Relaxed structures: PdNi3Ge2Si2

Biaxial strain was applied to PdNi3Ge2Si2 in the (100) plane. Positive strain is tensile. Indices refer to the conventional cell of the ordered crystal (Pm). The atoms and the rest of the lattice relaxed, so that the only stress is the imposed one.

PdNi3Ge2Si2 (Pm), relaxed in PBEsol (GPAW):
{"group": "Pm", "cell": {"a": 5.336, "b": 3.408, "c": 5.814, "beta": 90.44}, "sites": [["Ge", "1a", 0.1652, 0, 0.4226], ["Ge", "1a", 0.6941, 0, 0.0699], ["Ni", "1a", 0.0137, 0, 0.8079], ["Ni", "1a", 0.5043, 0, 0.6961], ["Ni", "1b", 0.9997, 0.5, 0.1784], ["Pd", "1b", 0.4982, 0.5, 0.3176], ["Si", "1b", 0.3089, 0.5, 0.9054], ["Si", "1b", 0.8159, 0.5, 0.6022]]}

PdNi3Ge2Si2 (Pm), relaxed in PBE+rVV10L (VASP):
{"group": "Pm", "cell": {"a": 5.388, "b": 3.436, "c": 5.886, "beta": 90.48}, "sites": [["Ge", "1a", 0.1647, 0, 0.4229], ["Ge", "1a", 0.6943, 0, 0.0693], ["Ni", "1a", 0.0134, 0, 0.8071], ["Ni", "1a", 0.5036, 0, 0.6969], ["Ni", "1b", 0.0011, 0.5, 0.1773], ["Pd", "1b", 0.4994, 0.5, 0.318], ["Si", "1b", 0.3087, 0.5, 0.9058], ["Si", "1b", 0.8148, 0.5, 0.6026]]}

PdNi3Ge2Si2 (Pm), relaxed in LDA (SIESTA):
{"group": "Pm", "cell": {"a": 5.295, "b": 3.386, "c": 5.779, "beta": 90.5}, "sites": [["Ge", "1a", 0.1627, 0, 0.4221], ["Ge", "1a", 0.6931, 0, 0.0697], ["Ni", "1a", 0.0145, 0, 0.8081], ["Ni", "1a", 0.5044, 0, 0.6961], ["Ni", "1b", 0.9998, 0.5, 0.1761], ["Pd", "1b", 0.4982, 0.5, 0.3194], ["Si", "1b", 0.3104, 0.5, 0.9053], ["Si", "1b", 0.817, 0.5, 0.6032]]}

PdNi3Ge2Si2 (Pm), +0.8% biaxial strain in the (100) plane, relaxed in PBEsol (GPAW):
{"group": "Pm", "cell": {"a": 5.296, "b": 3.437, "c": 5.86, "beta": 90.46}, "sites": [["Ge", "1a", 0.1653, 0, 0.4223], ["Ge", "1a", 0.6945, 0, 0.0705], ["Ni", "1a", 0.0133, 0, 0.8065], ["Ni", "1a", 0.5045, 0, 0.6967], ["Ni", "1b", 0.0004, 0.5, 0.1788], ["Pd", "1b", 0.4989, 0.5, 0.3168], ["Si", "1b", 0.3084, 0.5, 0.9046], ["Si", "1b", 0.8147, 0.5, 0.6038]]}

PdNi3Ge2Si2 (Pm), +0.8% biaxial strain in the (100) plane, relaxed in PBE+rVV10L (VASP):
{"group": "Pm", "cell": {"a": 5.351, "b": 3.464, "c": 5.932, "beta": 90.5}, "sites": [["Ge", "1a", 0.1648, 0, 0.4226], ["Ge", "1a", 0.6946, 0, 0.0699], ["Ni", "1a", 0.013, 0, 0.8058], ["Ni", "1a", 0.5038, 0, 0.6975], ["Ni", "1b", 0.0019, 0.5, 0.1775], ["Pd", "1b", 0.5003, 0.5, 0.3173], ["Si", "1b", 0.3082, 0.5, 0.905], ["Si", "1b", 0.8134, 0.5, 0.6044]]}

PdNi3Ge2Si2 (Pm), +0.8% biaxial strain in the (100) plane, relaxed in LDA (SIESTA):
{"group": "Pm", "cell": {"a": 5.254, "b": 3.412, "c": 5.825, "beta": 90.51}, "sites": [["Ge", "1a", 0.1628, 0, 0.4217], ["Ge", "1a", 0.6935, 0, 0.0702], ["Ni", "1a", 0.0142, 0, 0.8067], ["Ni", "1a", 0.5047, 0, 0.6968], ["Ni", "1b", 0.0005, 0.5, 0.1767], ["Pd", "1b", 0.499, 0.5, 0.3186], ["Si", "1b", 0.3097, 0.5, 0.9044], ["Si", "1b", 0.8158, 0.5, 0.6049]]}

PdNi3Ge2Si2 (Pm), +1.6% biaxial strain in the (100) plane, relaxed in PBEsol (GPAW):
{"group": "Pm", "cell": {"a": 5.258, "b": 3.464, "c": 5.906, "beta": 90.49}, "sites": [["Ge", "1a", 0.1654, 0, 0.422], ["Ge", "1a", 0.695, 0, 0.071], ["Ni", "1a", 0.013, 0, 0.8051], ["Ni", "1a", 0.5047, 0, 0.6975], ["Ni", "1b", 0.0011, 0.5, 0.1792], ["Pd", "1b", 0.4998, 0.5, 0.3159], ["Si", "1b", 0.3078, 0.5, 0.9038], ["Si", "1b", 0.8133, 0.5, 0.6054]]}

PdNi3Ge2Si2 (Pm), +1.6% biaxial strain in the (100) plane, relaxed in PBE+rVV10L (VASP):
{"group": "Pm", "cell": {"a": 5.314, "b": 3.491, "c": 5.979, "beta": 90.53}, "sites": [["Ge", "1a", 0.165, 0, 0.4223], ["Ge", "1a", 0.6951, 0, 0.0705], ["Ni", "1a", 0.0127, 0, 0.8044], ["Ni", "1a", 0.5039, 0, 0.6982], ["Ni", "1b", 0.0027, 0.5, 0.1777], ["Pd", "1b", 0.5012, 0.5, 0.3166], ["Si", "1b", 0.3075, 0.5, 0.9041], ["Si", "1b", 0.8119, 0.5, 0.6062]]}

PdNi3Ge2Si2 (Pm), +1.6% biaxial strain in the (100) plane, relaxed in LDA (SIESTA):
{"group": "Pm", "cell": {"a": 5.213, "b": 3.44, "c": 5.871, "beta": 90.53}, "sites": [["Ge", "1a", 0.1629, 0, 0.4214], ["Ge", "1a", 0.694, 0, 0.0709], ["Ni", "1a", 0.0137, 0, 0.8051], ["Ni", "1a", 0.505, 0, 0.6976], ["Ni", "1b", 0.0012, 0.5, 0.1771], ["Pd", "1b", 0.4999, 0.5, 0.3177], ["Si", "1b", 0.309, 0.5, 0.9036], ["Si", "1b", 0.8144, 0.5, 0.6066]]}

PdNi3Ge2Si2 (Pm), +2.4% biaxial strain in the (100) plane, relaxed in PBEsol (GPAW):
{"group": "Pm", "cell": {"a": 5.217, "b": 3.491, "c": 5.953, "beta": 90.52}, "sites": [["Ge", "1a", 0.1656, 0, 0.4217], ["Ge", "1a", 0.6957, 0, 0.0716], ["Ni", "1a", 0.0126, 0, 0.8035], ["Ni", "1a", 0.505, 0, 0.6984], ["Ni", "1b", 0.0018, 0.5, 0.1797], ["Pd", "1b", 0.5006, 0.5, 0.315], ["Si", "1b", 0.307, 0.5, 0.9031], ["Si", "1b", 0.8118, 0.5, 0.6071]]}

PdNi3Ge2Si2 (Pm), +2.4% biaxial strain in the (100) plane, relaxed in PBE+rVV10L (VASP):
{"group": "Pm", "cell": {"a": 5.275, "b": 3.519, "c": 6.027, "beta": 90.56}, "sites": [["Ge", "1a", 0.1651, 0, 0.4219], ["Ge", "1a", 0.6958, 0, 0.0711], ["Ni", "1a", 0.0123, 0, 0.8028], ["Ni", "1a", 0.5041, 0, 0.6992], ["Ni", "1b", 0.0036, 0.5, 0.1779], ["Pd", "1b", 0.5022, 0.5, 0.3158], ["Si", "1b", 0.3067, 0.5, 0.9033], ["Si", "1b", 0.8102, 0.5, 0.608]]}

PdNi3Ge2Si2 (Pm), +2.4% biaxial strain in the (100) plane, relaxed in LDA (SIESTA):
{"group": "Pm", "cell": {"a": 5.17, "b": 3.467, "c": 5.917, "beta": 90.55}, "sites": [["Ge", "1a", 0.1631, 0, 0.421], ["Ge", "1a", 0.6948, 0, 0.0715], ["Ni", "1a", 0.0134, 0, 0.8034], ["Ni", "1a", 0.5053, 0, 0.6986], ["Ni", "1b", 0.0019, 0.5, 0.1778], ["Pd", "1b", 0.5008, 0.5, 0.3168], ["Si", "1b", 0.308, 0.5, 0.9027], ["Si", "1b", 0.8129, 0.5, 0.6082]]}

PdNi3Ge2Si2 (Pm), +2.4% biaxial strain in the (100) plane, other dimensions held, relaxed in PBEsol (GPAW):
{"group": "Pm", "cell": {"a": 5.334, "b": 3.491, "c": 5.953, "beta": 90.45}, "sites": [["Ge", "1a", 0.168, 0, 0.4221], ["Ge", "1a", 0.697, 0, 0.0712], ["Ni", "1a", 0.0113, 0, 0.8034], ["Ni", "1a", 0.5031, 0, 0.6992], ["Ni", "1b", 0.0024, 0.5, 0.18], ["Pd", "1b", 0.501, 0.5, 0.3152], ["Si", "1b", 0.3058, 0.5, 0.9043], ["Si", "1b", 0.8114, 0.5, 0.6047]]}

PdNi3Ge2Si2 (Pm), +2.4% biaxial strain in the (100) plane, other dimensions held, relaxed in PBE+rVV10L (VASP):
{"group": "Pm", "cell": {"a": 5.388, "b": 3.519, "c": 6.027, "beta": 90.49}, "sites": [["Ge", "1a", 0.1674, 0, 0.4223], ["Ge", "1a", 0.697, 0, 0.0707], ["Ni", "1a", 0.0109, 0, 0.8026], ["Ni", "1a", 0.5023, 0, 0.7001], ["Ni", "1b", 0.0042, 0.5, 0.1783], ["Pd", "1b", 0.5026, 0.5, 0.3159], ["Si", "1b", 0.3055, 0.5, 0.9044], ["Si", "1b", 0.81, 0.5, 0.6057]]}

PdNi3Ge2Si2 (Pm), +2.4% biaxial strain in the (100) plane, other dimensions held, relaxed in LDA (SIESTA):
{"group": "Pm", "cell": {"a": 5.296, "b": 3.467, "c": 5.917, "beta": 90.51}, "sites": [["Ge", "1a", 0.1657, 0, 0.4215], ["Ge", "1a", 0.6962, 0, 0.0711], ["Ni", "1a", 0.0119, 0, 0.8035], ["Ni", "1a", 0.5033, 0, 0.6994], ["Ni", "1b", 0.0025, 0.5, 0.1777], ["Pd", "1b", 0.5011, 0.5, 0.3171], ["Si", "1b", 0.3067, 0.5, 0.9039], ["Si", "1b", 0.8126, 0.5, 0.6056]]}
